Relaxed structures: Mg2BVO6

In Mg2BVO6, every Mg atom was replaced by Be, Ca, Zn or Cd. Each began in the structure of Mg2BVO6, and the atoms and the lattice relaxed within its symmetry.

Cd2BVO6 (R3), held on the lattice of Mg2BVO6, relaxed in PBEsol (Quantum ESPRESSO):
{"group": "R3", "cell": {"a": 4.809, "c": 14.225}, "sites": [["B", "3a", 0, 0, 0.0992], ["Cd", "3a", 0, 0, 0.372], ["Cd", "3a", 0, 0, 0.6387], ["O", "9b", 0.063, 0.3346, 0.9162], ["O", "9b", 0.0886, 0.7359, 0.7605], ["V", "3a", 0, 0, 0.8602]]}
